Relaxed structures: Mg2Cd3Zn3S8

In Mg2Cd3Zn3S8, one Mg atom in 4 (site 2 of 2) was replaced by Be or Cu. All runs used one cell of 32 atoms, in which the atoms and the lattice relaxed.

Be substituting for Mg (site 2 of 2) in Mg2Cd3Zn3S8 (Pm), 1 in 4, relaxed in r2SCAN:
32
Lattice="6.4209 -3.9353 0.007 -6.4209 -3.9353 -0.007 -0.015 -3.9353 -13.8269" pbc="T T T"
S 0.859 -9.838 -12.713
Zn -3.222 -5.903 -12.577
S 0.845 -5.903 -12.623
Zn 3.192 -5.903 -12.563
S -2.47 -7.87 -11.511
Mg 0.01 -7.91 -11.492
S 3.951 -7.871 -11.504
Mg 0.01 -3.895 -11.492
Zn -3.215 -7.854 -9.296
Zn 3.206 -7.887 -9.289
S 0.83 -8.039 -9.165
S 0.83 -3.767 -9.165
S 4.21 -5.903 -8.355
S -2.379 -5.903 -8.302
Be 0.019 -9.838 -8.215
Mg 0.051 -5.903 -8.17
S -5.84 -5.903 -6.158
Cd -3.32 -5.903 -5.967
Cd 3.348 -5.903 -5.975
S 0.817 -5.903 -5.895
Cd 0.004 -7.888 -4.612
S -2.518 -3.969 -4.574
Cd 0.004 -3.918 -4.612
S 3.903 -3.902 -4.567
Cd -3.234 -3.931 -2.16
Cd 3.187 -3.939 -2.153
S 0.658 -7.89 -2.149
S 0.658 -3.916 -2.149
Zn -0.003 -5.903 -1.054
Zn 0.01 -1.968 -0.987
S -2.328 -5.903 -0.892
S -2.317 -1.968 -0.894

Be substituting for Mg (site 2 of 2) in Mg2Cd3Zn3S8 (Pm), 1 in 4, relaxed in PBEsol:
32
Lattice="6.3848 -3.9116 0.0082 -6.3848 -3.9116 -0.0082 -0.0176 -3.9116 -13.711" pbc="T T T"
S 0.856 -9.779 -12.623
Zn -3.207 -5.867 -12.477
S 0.84 -5.867 -12.529
Zn 3.171 -5.867 -12.464
Mg 0.004 -7.865 -11.394
S -2.471 -7.823 -11.414
S 3.914 -7.823 -11.406
Mg 0.004 -3.87 -11.394
Zn -3.202 -7.809 -9.208
Zn 3.183 -7.838 -9.2
S 0.826 -8.001 -9.074
S 0.826 -3.734 -9.074
S 4.187 -5.867 -8.278
S -2.375 -5.867 -8.226
Be 0.014 -9.779 -8.138
Mg 0.051 -5.867 -8.091
S -5.805 -5.867 -6.096
Cd -3.306 -5.867 -5.911
Cd 3.335 -5.867 -5.916
S 0.828 -5.867 -5.824
Cd 0.001 -7.841 -4.576
Cd 0.001 -3.894 -4.576
S -2.498 -3.948 -4.538
S 3.887 -3.876 -4.53
S 0.659 -7.844 -2.14
Cd -3.22 -3.907 -2.148
S 0.659 -3.891 -2.14
Cd 3.165 -3.916 -2.14
Zn -0.002 -5.867 -1.062
Zn 0.011 -1.956 -0.991
S -2.314 -5.867 -0.898
S -2.304 -1.956 -0.899

Cu substituting for Mg (site 2 of 2) in Mg2Cd3Zn3S8 (Pm), 1 in 4, spin-polarized, relaxed in r2SCAN:
32
Lattice="6.4518 -3.9337 -0.0165 -6.4518 -3.9337 0.0165 0.0351 -3.9337 -13.9308" pbc="T T T"
S 0.94 -9.834 -12.805
S 0.933 -5.9 -12.769
Zn -3.166 -5.9 -12.671
Zn 3.281 -5.9 -12.682
S -2.404 -7.866 -11.601
Mg 0.08 -7.885 -11.617
S 4.048 -7.869 -11.617
Mg 0.08 -3.916 -11.617
Zn -3.196 -7.86 -9.394
Zn 3.255 -7.874 -9.41
S 0.909 -7.944 -9.313
S 0.909 -3.857 -9.313
S -2.389 -5.9 -8.36
S 4.136 -5.9 -8.403
Cu 0.025 -9.834 -8.286
Mg 0.06 -5.9 -8.231
S -5.833 -5.9 -6.048
Cd -3.304 -5.9 -6.006
Cd 3.301 -5.9 -6.017
S 0.771 -5.9 -5.919
Cd 0 -7.885 -4.584
S -2.529 -3.959 -4.59
Cd 0 -3.916 -4.584
S 3.923 -3.909 -4.606
Cd -3.239 -3.932 -2.166
Cd 3.213 -3.935 -2.182
S 0.68 -7.875 -2.14
S 0.68 -3.926 -2.14
Zn 0.012 -5.9 -1.031
Zn 0.02 -1.967 -1.004
S -2.318 -5.9 -0.892
S -2.313 -1.967 -0.896

Cu substituting for Mg (site 2 of 2) in Mg2Cd3Zn3S8 (Pm), 1 in 4, spin-polarized, relaxed in PBEsol:
32
Lattice="6.4187 -3.9048 -0.0182 -6.4187 -3.9048 0.0182 0.0388 -3.9048 -13.803" pbc="T T T"
S 0.948 -9.762 -12.705
S 0.939 -5.857 -12.662
Zn -3.143 -5.857 -12.556
Zn 3.271 -5.857 -12.57
S -2.396 -7.809 -11.488
Mg 0.083 -7.83 -11.503
S 4.022 -7.81 -11.507
Mg 0.083 -3.884 -11.503
Zn -3.184 -7.81 -9.293
Zn 3.235 -7.81 -9.311
S 0.909 -7.903 -9.206
S 0.909 -3.812 -9.206
S -2.382 -5.857 -8.275
S 4.121 -5.857 -8.314
Cu 0.008 -9.762 -8.216
Mg 0.064 -5.857 -8.147
S -5.795 -5.857 -6.005
Cd 3.277 -5.857 -5.959
Cd -3.291 -5.857 -5.944
S 0.774 -5.857 -5.838
S -2.508 -3.929 -4.551
S 3.911 -3.88 -4.569
Cd -0.003 -7.841 -4.55
Cd -0.003 -3.874 -4.55
Cd -3.224 -3.903 -2.151
Cd 3.194 -3.907 -2.169
S 0.684 -7.82 -2.132
S 0.684 -3.894 -2.132
Zn 0.014 -5.857 -1.039
Zn 0.022 -1.952 -1.005
S -2.303 -5.857 -0.895
S -2.297 -1.952 -0.898
